Hexagonal Nd3Pr2Mn19B6 from first principles

The starting structure is that of Nd5Co19B6 (P6/mmm), with the Nd on one of its sites replaced by Pr, and Co replaced by Mn.

VASP relaxed the atoms and the lattice in PBE, with PBE PAW potentials (B, Mn_pv, Pr_3, Nd_3), a 520 eV cutoff, Gaussian smearing of 0.1 eV and 6×6×2 k-points along the computed cell's own vectors. The spins are collinear and spin–orbit coupling is left out, so no moment has an orbital part. An atom's moment is the part within a sphere round it, so the atoms' moments needn't add up to the cell's. In a test, such moments on V to Ni lay typically 0.2 to 0.4 μB from measured ordered moments.

Computing times, on virtual CPUs of a shared Intel Xeon server
Method | k-points | Work | Runs | Total CPU time
PBE (VASP) | 6×6×2 | 1 cell of 30 atoms, relaxed | 3 | 25 h
A total includes any relaxation, mostly from another method's geometry, and further runs for band edges, spin states, other properties or references, whose cells and meshes can differ.

The 4f electrons of Pr are frozen in the core, as in Pr³⁺, so no computed moment includes theirs. By Hund's rules the free ion has 3.2 μB, from spin and orbit together, and a crystal's field can lower that. The 4f electrons of Nd are frozen in the core, as in Nd³⁺, so no computed moment includes theirs. By Hund's rules the free ion has 3.27 μB, from spin and orbit together, and a crystal's field can lower that. The PBE formation energy is against the pure elements, each relaxed by the same method, and has no fitted corrections. In a test on known compounds, such values lay typically 0.05 eV per atom from measured enthalpies, and over 0.18 in one case of ten. It doesn't show whether the crystal is stable against other compounds.

The crystal is hexagonal (P6/mmm). Its 30-atom cell in JSON:
{"lattice_angstrom": [[5.2974, 0.0, 0.0], [-2.6487, 4.5877, 0.0], [0.0, 0.0, 17.048]], "species": ["B", "B", "B", "B", "B", "B", "Mn", "Mn", "Mn", "Mn", "Mn", "Mn", "Mn", "Mn", "Mn", "Mn", "Mn", "Mn", "Mn", "Mn", "Mn", "Mn", "Mn", "Mn", "Mn", "Pr", "Pr", "Nd", "Nd", "Nd"], "fractional": [[0.6667, 0.3333, 0.9117], [0.3333, 0.6667, 0.9117], [0.3333, 0.6667, 0.0883], [0.6667, 0.3333, 0.0883], [0.3333, 0.6667, 0.5], [0.6667, 0.3333, 0.5], [0.5, 0.0, 0.5865], [0.5, 0.0, 0.4135], [0.6667, 0.3333, 0.7057], [0.0, 0.5, 0.4135], [0.5, 0.5, 0.5865], [0.5, 0.0, 0.1746], [0.6667, 0.3333, 0.2943], [0.3333, 0.6667, 0.7057], [0.5, 0.0, 0.8254], [0.0, 0.5, 0.8254], [0.3333, 0.6667, 0.2943], [0.5, 0.5, 0.4135], [0.0, 0.5, 0.5865], [0.0, 0.5, 0.1746], [0.5, 0.5, 0.1746], [0.0, 0.5, 0.0], [0.5, 0.5, 0.8254], [0.5, 0.5, 0.0], [0.5, 0.0, 0.0], [0.0, 0.0, 0.7047], [0.0, 0.0, 0.2953], [0.0, 0.0, 0.0925], [0.0, 0.0, 0.5], [0.0, 0.0, 0.9075]]}

Spin moments in μB, without the 4f electrons of Pr and Nd, in the same order of atoms:
PBE: −0.14 −0.14 −0.14 −0.14 −0.14 −0.14 2.15 2.15 −2.80 2.15 2.15 2.11 −2.80 −2.80 2.11 2.11 −2.80 2.15 2.15 2.11 2.11 1.99 2.11 1.99 1.99 −0.12 −0.12 −0.09 −0.10 −0.09

Net spin moment of the 30-atom cell, without the 4f electrons of Pr and Nd: PBE gives 19.41 μB
Formation energy: PBE gives −0.088 eV/atom
Volume: PBE gives 13.81 Å³ per atom

In PBE the state given has antiparallel spins that don't cancel, and no gap or one of under 0.1 eV. Its spins started with sizes of 4 μB on Mn. The crystal was relaxed from a start with parallel spins. No other order was tried, so the true one is left open. The relaxation kept the symmetry of the atoms and their starting spins. Any distortions of under 0.02 Å were then averaged out.